Computed properties of Ga3As2Bi (I-4m2)

Ga3As2Bi was built from Ga3P2Bi (I-4m2; itself made from GaP by substitution) by replacing P by As.

We optimised the atoms and lattice with plane-wave PBE in VASP, keeping the symmetry. For comparison we relaxed it with the machine-learned potential PET-OMAD-S, r2SCAN (GPAW) and PBE+D3(BJ) (GPAW).

Computing times, on virtual CPUs of a shared server
Method | k-points | One run
PBE (VASP) | 6×6×6 | not given
PBE+D3(BJ) (GPAW) | 6×6×6 | 2.4 min on 2 CPUs
r2SCAN (GPAW) | 6×6×6 | 2.8 min on 8 CPUs
HSE06 (VASP) | 4×4×4 | not given
PET-OMAD-S | n/a | under 1 s on 1 CPU
One run is the wall time to compute the 6-atom cell from scratch, at fixed geometry with those k-points, plus any analysis of its bands, orbitals and charges, which differs between methods.

data_Ga3As2Bi
_symmetry_space_group_name_H-M 'I-4m2'
_symmetry_Int_Tables_number 119
_cell_length_a 4.233
_cell_length_b 4.233
_cell_length_c 17.954
_cell_angle_alpha 90
_cell_angle_beta 90
_cell_angle_gamma 90
loop_
_atom_site_label
_atom_site_fract_x
_atom_site_fract_y
_atom_site_fract_z
As1 0.5 0 0.0776
Ga1 0 0 0
Ga2 0 0 0.3448
Bi1 0 0.5 0.25

Formation energy (eV/atom): PBE gives −0.174, PET-OMAD-S gives −0.146, r2SCAN gives −0.263, PBE+D3(BJ) gives −0.139
Volume per atom (Å³): PBE gives 26.80, PET-OMAD-S gives 25.46, r2SCAN gives 25.65, PBE+D3(BJ) gives 25.89
Bulk modulus (GPa): PBE gives 49, PET-OMAD-S gives 55
Shear modulus (GPa): PBE gives 28, PET-OMAD-S gives 29
Debye temperature from elasticity (K): PBE gives 242, PET-OMAD-S gives 243
Highest TO phonon at Γ (cm⁻¹): PBE gives 230, PET-OMAD-S gives 239

It has no band gap in PBE.

At 0 K, PBE finds no imaginary vibration at the zone centre.